Relaxed structures: ScPdAg

Shear strain was applied to ScPdAg between [010] and [100]. The strain is the decrease of the right angle between them, in hundredths of a radian. Indices refer to the conventional cell of the ordered crystal (Cmcm). Only the atoms relaxed in the strained cells.

ScPdAg (Cmcm), relaxed in BEEF-vdW (VASP):
{"group": "Cmcm", "cell": {"a": 3.519, "b": 14.105, "c": 4.436}, "sites": [["Ag", "4c", 0, 0.2388, 0.25], ["Pd", "4c", 0, 0.43, 0.75], ["Sc", "4c", 0, 0.0881, 0.75]]}

ScPdAg (Cmcm), relaxed in HSE12s (our DFT code):
{"group": "Cmcm", "cell": {"a": 3.568, "b": 13.94, "c": 4.283}, "sites": [["Ag", "4c", 0, 0.2402, 0.25], ["Pd", "4c", 0, 0.4281, 0.75], ["Sc", "4c", 0, 0.0886, 0.75]]}

ScPdAg (Cmcm), relaxed in HSE06 (our DFT code):
{"group": "Cmcm", "cell": {"a": 3.571, "b": 13.887, "c": 4.277}, "sites": [["Ag", "4c", 0, 0.2407, 0.25], ["Pd", "4c", 0, 0.4278, 0.75], ["Sc", "4c", 0, 0.0889, 0.75]]}

ScPdAg (Cmcm), relaxed in BLYP (SIESTA):
{"group": "Cmcm", "cell": {"a": 3.528, "b": 14.248, "c": 4.479}, "sites": [["Ag", "4c", 0, 0.2378, 0.25], ["Pd", "4c", 0, 0.4309, 0.75], ["Sc", "4c", 0, 0.0877, 0.75]]}

ScPdAg (Cmcm), +1.5% shear strain between [010] and [100], relaxed in r2SCAN (our DFT code):
{"group": "P2_1/m", "cell": {"a": 3.502, "b": 4.325, "c": 7.126, "beta": 103.36}, "sites": [["Ag", "2e", 0.2407, 0.25, 0.4796], ["Pd", "2e", 0.4278, 0.75, 0.8568], ["Sc", "2e", 0.0882, 0.75, 0.1779]]}

ScPdAg (Cmcm), +1.5% shear strain between [010] and [100], relaxed in PBEsol (our DFT code):
{"group": "P2_1/m", "cell": {"a": 3.497, "b": 4.273, "c": 7.025, "beta": 103.55}, "sites": [["Ag", "2e", 0.2416, 0.25, 0.4816], ["Pd", "2e", 0.4269, 0.75, 0.8553], ["Sc", "2e", 0.089, 0.75, 0.1789]]}

ScPdAg (Cmcm), +1.5% shear strain between [010] and [100], relaxed in HSE12s (our DFT code):
{"group": "P2_1/m", "cell": {"a": 3.569, "b": 4.282, "c": 7.168, "beta": 103.56}, "sites": [["Ag", "2e", 0.241, 0.25, 0.4804], ["Pd", "2e", 0.4274, 0.75, 0.8562], ["Sc", "2e", 0.0882, 0.75, 0.1772]]}

ScPdAg (Cmcm), +1.5% shear strain between [010] and [100], relaxed in HSE06 (our DFT code):
{"group": "P2_1/m", "cell": {"a": 3.572, "b": 4.277, "c": 7.143, "beta": 103.62}, "sites": [["Ag", "2e", 0.2414, 0.25, 0.4814], ["Pd", "2e", 0.427, 0.75, 0.8556], ["Sc", "2e", 0.0887, 0.75, 0.1778]]}

ScPdAg (Cmcm), +3% shear strain between [010] and [100], relaxed in r2SCAN (our DFT code):
{"group": "P2_1/m", "cell": {"a": 3.502, "b": 4.325, "c": 7.101, "beta": 102.55}, "sites": [["Ag", "2e", 0.2415, 0.25, 0.4796], ["Pd", "2e", 0.4273, 0.75, 0.8568], ["Sc", "2e", 0.0875, 0.75, 0.178]]}

ScPdAg (Cmcm), +3% shear strain between [010] and [100], relaxed in PBEsol (our DFT code):
{"group": "P2_1/m", "cell": {"a": 3.497, "b": 4.273, "c": 7.0, "beta": 102.74}, "sites": [["Ag", "2e", 0.2424, 0.25, 0.4816], ["Pd", "2e", 0.4262, 0.75, 0.8554], ["Sc", "2e", 0.0886, 0.75, 0.1789]]}

ScPdAg (Cmcm), +3% shear strain between [010] and [100], relaxed in HSE12s (our DFT code):
{"group": "P2_1/m", "cell": {"a": 3.57, "b": 4.282, "c": 7.143, "beta": 102.74}, "sites": [["Ag", "2e", 0.2418, 0.25, 0.4804], ["Pd", "2e", 0.4267, 0.75, 0.8562], ["Sc", "2e", 0.0879, 0.75, 0.1772]]}

ScPdAg (Cmcm), +3% shear strain between [010] and [100], relaxed in HSE06 (our DFT code):
{"group": "P2_1/m", "cell": {"a": 3.572, "b": 4.277, "c": 7.118, "beta": 102.81}, "sites": [["Ag", "2e", 0.2422, 0.25, 0.4814], ["Pd", "2e", 0.4263, 0.75, 0.8557], ["Sc", "2e", 0.0885, 0.75, 0.1778]]}

ScPdAg (Cmcm), +4.5% shear strain between [010] and [100], relaxed in r2SCAN (our DFT code):
{"group": "P2_1/m", "cell": {"a": 3.503, "b": 4.325, "c": 7.076, "beta": 101.74}, "sites": [["Ag", "2e", 0.2424, 0.25, 0.4796], ["Pd", "2e", 0.4268, 0.75, 0.857], ["Sc", "2e", 0.0868, 0.75, 0.178]]}

ScPdAg (Cmcm), +4.5% shear strain between [010] and [100], relaxed in PBEsol (our DFT code):
{"group": "P2_1/m", "cell": {"a": 3.497, "b": 4.273, "c": 6.976, "beta": 101.93}, "sites": [["Ag", "2e", 0.2431, 0.25, 0.4816], ["Pd", "2e", 0.4255, 0.75, 0.8555], ["Sc", "2e", 0.0881, 0.75, 0.1789]]}

ScPdAg (Cmcm), +4.5% shear strain between [010] and [100], relaxed in BEEF-vdW (VASP):
{"group": "P2_1/m", "cell": {"a": 3.52, "b": 4.436, "c": 7.194, "beta": 101.57}, "sites": [["Ag", "2e", 0.2415, 0.25, 0.4775], ["Pd", "2e", 0.4293, 0.75, 0.8602], ["Sc", "2e", 0.0839, 0.75, 0.1761]]}

ScPdAg (Cmcm), +4.5% shear strain between [010] and [100], relaxed in HSE12s (our DFT code):
{"group": "P2_1/m", "cell": {"a": 3.57, "b": 4.282, "c": 7.118, "beta": 101.93}, "sites": [["Ag", "2e", 0.2426, 0.25, 0.4805], ["Pd", "2e", 0.4261, 0.75, 0.8563], ["Sc", "2e", 0.0876, 0.75, 0.1772]]}

ScPdAg (Cmcm), +4.5% shear strain between [010] and [100], relaxed in HSE06 (our DFT code):
{"group": "P2_1/m", "cell": {"a": 3.573, "b": 4.277, "c": 7.093, "beta": 102.0}, "sites": [["Ag", "2e", 0.2429, 0.25, 0.4815], ["Pd", "2e", 0.4256, 0.75, 0.8558], ["Sc", "2e", 0.0884, 0.75, 0.1778]]}

ScPdAg (Cmcm), +4.5% shear strain between [010] and [100], relaxed in BLYP (SIESTA):
{"group": "P2_1/m", "cell": {"a": 3.53, "b": 4.478, "c": 7.263, "beta": 101.47}, "sites": [["Ag", "2e", 0.2408, 0.25, 0.4758], ["Pd", "2e", 0.43, 0.75, 0.8619], ["Sc", "2e", 0.0827, 0.75, 0.1754]]}
